Computed properties of CrW2 (C2/m)

CrW2 was built from VMo2 (C2/m) by replacing Mo by W, then replacing V by Cr.

Method
r2SCAN: meta-GGA DFT (our DFT code), gave the structure
HSE06: hybrid DFT (our DFT code), relaxed for itself
PBEsol: plane-wave DFT (our DFT code), relaxed for itself

Computing times, on virtual CPUs of a shared AMD EPYC server
Method | k-points | One run
r2SCAN (our DFT code) | 9×9×8 | 57 s on 1 CPU
r2SCAN (VASP) | 9×9×8 | not given
PBEsol (our DFT code) | 9×9×8 | 50 s on 1 CPU
TPSS (VASP) | 9×9×8 | not given
HSE06 (our DFT code) | 7×7×7 | 47 s on 4 CPUs
RPA@r2SCAN (VASP) | n/a | not given
PBEsol+DMFT (w2dynamics) | 8×8×8 | not given
One run is the wall time to compute the 6-atom cell from scratch, at fixed geometry with those k-points, plus any analysis of its bands, orbitals and charges, which differs between methods. The RPA's time for a cell covers about twenty starts of its program, on the primitive cell and several k-meshes, which count as one run. DMFT's k-points and times are for primitive cells, which can have fewer atoms, and one run covers its bands and all the iterations of its loop.

The properties listed below are for a state with no moment on Cr. HSE06 tends to make a metal's bands too wide and its moments too large, so a GGA is often nearer to measurement. The density of states is a broadened average over interpolated bands, and can be 20% or more from the value at the Fermi level itself.

Structure
The crystal is monoclinic (C2/m). Its primitive cell in fractional coordinates:
a, b, c = 5.095, 5.095, 5.339 Å; α, β, γ = 121.48°, 121.48°, 50.34°
Cr 0.1663 0.1663 0.2488
Cr 0.8337 0.8337 0.7512
W 0.1691 0.1691 0.7501
W 0.8309 0.8309 0.2499
W 0.4945 0.4945 0.7463
W 0.5055 0.5055 0.2537

Properties
Property | r2SCAN | HSE06 | PBEsol
Formation energy (eV/atom) | 0.161 | 0.409 | 0.078
Volume per atom (Å³) | 14.53 | 14.44 | 14.31
Bulk modulus (GPa) | n/a | 310 | 303
Density of states at E_F (states/eV per atom) | 0.51 | 0.37 | 0.58
Shear modulus (GPa) | n/a | 166 | 132
Debye temperature from elasticity (K) | n/a | 437 | 391

It has no band gap in r2SCAN, and the states at the Fermi level are mainly Cr d and W d. It has none in HSE06 either. Dynamical mean-field theory (PBEsol+DMFT in w2dynamics; U = 4.5 eV and J = 0.7 eV on Cr d) describes the paramagnet at 600 K. Such results depend on U and J. The paramagnet is a Fermi liquid. It has a mass enhancement of 1.1 and no large unscreened d moment.

Stability
At 0 K, r2SCAN finds no imaginary vibration at the zone centre. In r2SCAN it is unstable against its elements. The RPA's numerical error is about 5 meV per atom in a crystal with a clear gap and 15 in one without, or at times three times that, so it doesn't resolve smaller differences. Its formation energies count from magnetic elements whose own energies can be 0.1 to 0.2 eV per atom off. In RPA@r2SCAN (VASP), at the r2SCAN geometry, this crystal's formation energy from the elements is 0.072 eV/atom.